Relaxed structures: HfZrAsP

Films of HfZrAsP with (11-20) faces were cut to different thicknesses. Each has the bulk's composition, and bare surfaces. The in-plane lattice was held at the bulk's, and all atoms relaxed.

The (11-20) surface of HfZrAsP (P-3m1), 3.7 Å film, relaxed in r2SCAN:
16
Lattice="12.6384 0 0 0 6.4697 0 0 0 14.8465" pbc="T T F"
As 9.533 0.148 6.072
As 3.105 6.321 6.072
P 0 3.235 6.281
P 6.319 3.235 6.288
Hf 1.552 1.55 7.338
Zr 4.729 1.548 7.333
Zr 7.909 4.922 7.333
Hf 11.086 4.92 7.338
Zr 7.909 1.687 7.513
Hf 11.086 1.685 7.509
Hf 1.552 4.785 7.509
Zr 4.729 4.783 7.513
P 0 0 8.565
P 6.319 0 8.558
As 3.105 3.087 8.775
As 9.533 3.383 8.775

The (11-20) surface of HfZrAsP (P-3m1), 3.7 Å film, relaxed in PBEsol:
16
Lattice="12.5737 0 0 0 6.3965 0 0 0 14.8465" pbc="T T F"
As 9.479 0.323 6.085
As 3.095 6.074 6.085
P 0 3.198 6.277
P 6.287 3.198 6.3
Zr 4.708 1.449 7.231
Hf 1.541 1.451 7.241
Zr 7.866 4.948 7.231
Hf 11.033 4.945 7.241
Zr 7.866 1.75 7.615
Hf 11.033 1.747 7.605
Hf 1.541 4.649 7.605
Zr 4.708 4.647 7.615
P 6.287 0 8.546
P 0 0 8.569
As 3.095 2.876 8.762
As 9.479 3.521 8.762

The (11-20) surface of HfZrAsP (P-3m1), 5.5 Å film, relaxed in r2SCAN:
24
Lattice="12.6384 0 0 0 6.4697 0 0 0 16.693" pbc="T T F"
As 9.529 0.818 6.339
As 3.109 5.652 6.339
P 0 3.235 6.379
P 6.319 3.235 6.368
Zr 4.879 1.161 6.718
Zr 7.759 5.309 6.718
Hf 1.413 1.174 6.758
Hf 11.225 5.296 6.758
P 0 0 8.347
P 6.319 0 8.347
Zr 7.811 2.009 8.347
Hf 11.179 2.01 8.347
As 3.139 2.319 8.347
As 9.5 4.15 8.347
Hf 1.46 4.46 8.347
Zr 4.828 4.461 8.347
Hf 1.413 1.174 9.935
Hf 11.225 5.296 9.935
Zr 4.879 1.161 9.975
Zr 7.759 5.309 9.975
P 0 3.235 10.314
P 6.319 3.235 10.325
As 9.529 0.818 10.354
As 3.109 5.652 10.354

The (11-20) surface of HfZrAsP (P-3m1), 5.5 Å film, relaxed in PBEsol:
24
Lattice="12.5737 0 0 0 6.3965 0 0 0 16.693" pbc="T T F"
As 9.473 0.842 6.385
P 0 3.198 6.374
P 6.287 3.198 6.369
As 3.101 5.555 6.385
Zr 4.863 1.131 6.715
Zr 7.711 5.266 6.715
Hf 1.404 1.144 6.751
Hf 11.17 5.252 6.751
P 0 0 8.347
P 6.287 0 8.347
Zr 7.76 2.012 8.347
Hf 11.13 2.016 8.347
As 3.13 2.259 8.347
As 9.444 4.137 8.347
Hf 1.444 4.381 8.347
Zr 4.814 4.385 8.347
Hf 1.404 1.144 9.942
Hf 11.17 5.252 9.942
Zr 4.863 1.131 9.978
Zr 7.711 5.266 9.978
As 9.473 0.842 10.308
P 0 3.198 10.319
P 6.287 3.198 10.324
As 3.101 5.555 10.308

The (11-20) surface of HfZrAsP (P-3m1), 7.4 Å film, relaxed in r2SCAN:
32
Lattice="12.6384 0 0 0 6.4697 0 0 0 18.5395" pbc="T T F"
P 0 3.235 6.312
P 6.319 3.235 6.279
As 9.534 0.789 6.357
As 3.104 5.681 6.357
Zr 4.889 1.161 6.785
Zr 7.75 5.309 6.785
Hf 1.4 1.161 6.853
Hf 11.238 5.308 6.853
Zr 7.775 2.101 8.2
Hf 11.187 2.083 8.202
Hf 1.452 4.386 8.202
Zr 4.863 4.369 8.2
As 3.136 2.253 8.405
As 9.502 4.217 8.405
P 0 0 8.512
P 6.319 0 8.465
P 0 3.235 10.028
As 9.502 0.982 10.134
P 6.319 3.235 10.075
As 3.136 5.487 10.134
Zr 4.863 1.134 10.339
Hf 1.452 1.152 10.337
Zr 7.775 5.336 10.339
Hf 11.187 5.318 10.337
Hf 11.238 2.074 11.687
Hf 1.4 4.396 11.687
Zr 7.75 2.074 11.755
Zr 4.889 4.396 11.755
P 0 0 12.228
As 3.104 2.446 12.182
As 9.534 4.024 12.182
P 6.319 0 12.261

The (11-20) surface of HfZrAsP (P-3m1), 7.4 Å film, relaxed in PBEsol:
32
Lattice="12.5737 0 0 0 6.3965 0 0 0 18.5395" pbc="T T F"
P 0 3.198 6.315
P 6.287 3.198 6.294
As 9.475 0.808 6.415
As 3.099 5.589 6.415
Zr 4.867 1.138 6.8
Zr 7.707 5.258 6.8
Hf 1.391 1.137 6.86
Hf 11.183 5.26 6.86
Zr 7.728 2.09 8.217
Hf 11.136 2.075 8.214
Hf 1.438 4.322 8.214
Zr 4.846 4.306 8.217
As 3.125 2.21 8.427
As 9.448 4.186 8.427
P 0 0 8.522
P 6.287 0 8.475
P 0 3.198 10.017
As 9.448 0.988 10.113
P 6.287 3.198 10.065
As 3.125 5.409 10.113
Hf 1.438 1.123 10.326
Zr 4.846 1.108 10.322
Zr 7.728 5.288 10.322
Hf 11.136 5.273 10.326
Zr 7.707 2.06 11.739
Hf 11.183 2.061 11.679
Hf 1.391 4.335 11.679
Zr 4.867 4.336 11.739
As 3.099 2.39 12.125
As 9.475 4.006 12.125
P 0 0 12.225
P 6.287 0 12.245

The (11-20) surface of HfZrAsP (P-3m1), 9.2 Å film, relaxed in r2SCAN:
40
Lattice="12.6384 0 0 0 6.4697 0 0 0 20.386" pbc="T T F"
As 9.54 0.831 6.323
P 0 3.235 6.344
P 6.319 3.235 6.289
As 3.099 5.639 6.323
Zr 4.857 1.174 6.715
Zr 7.781 5.296 6.715
Hf 1.427 1.175 6.786
Hf 11.211 5.295 6.786
Zr 7.78 2.047 8.189
Hf 11.183 2.043 8.209
Hf 1.455 4.426 8.209
Zr 4.858 4.423 8.189
P 6.319 0 8.326
P 0 0 8.388
As 3.139 2.263 8.39
As 9.499 4.206 8.39
Zr 4.921 1.044 10.193
Hf 1.403 1.074 10.193
As 9.508 1.063 10.193
P 0 3.235 10.193
P 6.319 3.235 10.193
As 3.13 5.406 10.193
Zr 7.718 5.425 10.193
Hf 11.235 5.395 10.193
P 0 0 11.998
As 3.139 2.263 11.996
As 9.499 4.206 11.996
P 6.319 0 12.06
Zr 7.78 2.047 12.197
Hf 11.183 2.043 12.177
Hf 1.455 4.426 12.177
Zr 4.858 4.423 12.197
Hf 1.427 1.175 13.6
Hf 11.211 5.295 13.6
Zr 4.857 1.174 13.671
Zr 7.781 5.296 13.671
P 0 3.235 14.042
As 9.54 0.831 14.063
P 6.319 3.235 14.097
As 3.099 5.639 14.063

The (11-20) surface of HfZrAsP (P-3m1), 9.2 Å film, relaxed in PBEsol:
40
Lattice="12.5737 0 0 0 6.3965 0 0 0 20.386" pbc="T T F"
P 6.287 3.198 6.317
As 9.482 0.853 6.397
P 0 3.198 6.36
As 3.092 5.543 6.397
Zr 4.828 1.152 6.74
Zr 7.746 5.245 6.74
Hf 1.429 1.152 6.801
Hf 11.145 5.245 6.801
Zr 7.728 2.053 8.233
Zr 4.846 4.343 8.233
P 6.287 0 8.343
Hf 11.138 2.052 8.253
Hf 1.436 4.344 8.253
P 0 0 8.399
As 3.129 2.222 8.422
As 9.445 4.174 8.422
Zr 4.9 1.033 10.193
Hf 1.393 1.061 10.193
As 9.455 1.067 10.193
P 0 3.198 10.193
P 6.287 3.198 10.193
As 3.119 5.33 10.193
Hf 11.181 5.336 10.193
Zr 7.674 5.363 10.193
P 0 0 11.987
P 6.287 0 12.043
As 3.129 2.222 11.964
As 9.445 4.174 11.964
Hf 11.138 2.052 12.133
Hf 1.436 4.344 12.133
Zr 7.728 2.053 12.153
Zr 4.846 4.343 12.153
Hf 1.429 1.152 13.585
Zr 4.828 1.152 13.646
Zr 7.746 5.245 13.646
Hf 11.145 5.245 13.585
As 9.482 0.853 13.989
P 0 3.198 14.026
As 3.092 5.543 13.989
P 6.287 3.198 14.069
